Ag4Pb (C2/m)

Ag4Pb was built from Ag4Sn (C2/m) by replacing Sn by Pb.

How was it computed?
r2SCAN: meta-GGA DFT (our DFT code), gave the structure
PBEsol: plane-wave DFT (our DFT code), relaxed for itself

Computing times, on virtual CPUs of a shared AMD EPYC server
Method | k-points | One run
r2SCAN (our DFT code) | 10×10×8 | 95 s on 1 CPU
PBEsol (our DFT code) | 10×10×8 | 54 s on 1 CPU
r2SCAN+SOC (our DFT code) | 10×10×8 | 1.7 min on 2 CPUs
MS-PBEl (VASP) | 10×10×8 | not given
One run is the wall time to compute the 5-atom cell from scratch, at fixed geometry with those k-points, plus any analysis of its bands, orbitals and charges, which differs between methods.

The cell's proportions changed by 42% as it relaxed. r2SCAN: This metal's shear constants change too much with the k-mesh or smearing to give. The density of states is a broadened average over interpolated bands, and can be 20% or more from the value at the Fermi level itself.

Where are the atoms?
The crystal is monoclinic (C2/m). Its primitive cell in fractional coordinates:
a, b, c = 5.553, 5.553, 7.609 Å; α, β, γ = 131.99°, 131.99°, 36.04°
Ag 0.1761 0.1761 0.56
Ag 0.8239 0.8239 0.44
Ag 0.3837 0.3837 0.2071
Ag 0.6163 0.6163 0.7929
Pb 0 0 0

What does the calculation predict?
Formation energy (eV/atom): r2SCAN gives 0.068, PBEsol gives 0.065
Volume per atom (Å³): r2SCAN gives 19.62, PBEsol gives 18.87
Bulk modulus (GPa): r2SCAN gives 78, PBEsol gives 90
Density of states at E_F (states/eV per atom): r2SCAN gives 0.25, PBEsol gives 0.25
Highest phonon at Γ (cm⁻¹): PBEsol gives 159

It has no band gap in r2SCAN, and the states at the Fermi level are mainly Pb p and Ag s. The machine-learned potential PET-MAD-S 1.6 has no result, as it relaxes the crystal to another structure.

What is known of its stability?
At 0 K, PBEsol finds no imaginary vibration at the zone centre. In r2SCAN it is unstable against its elements.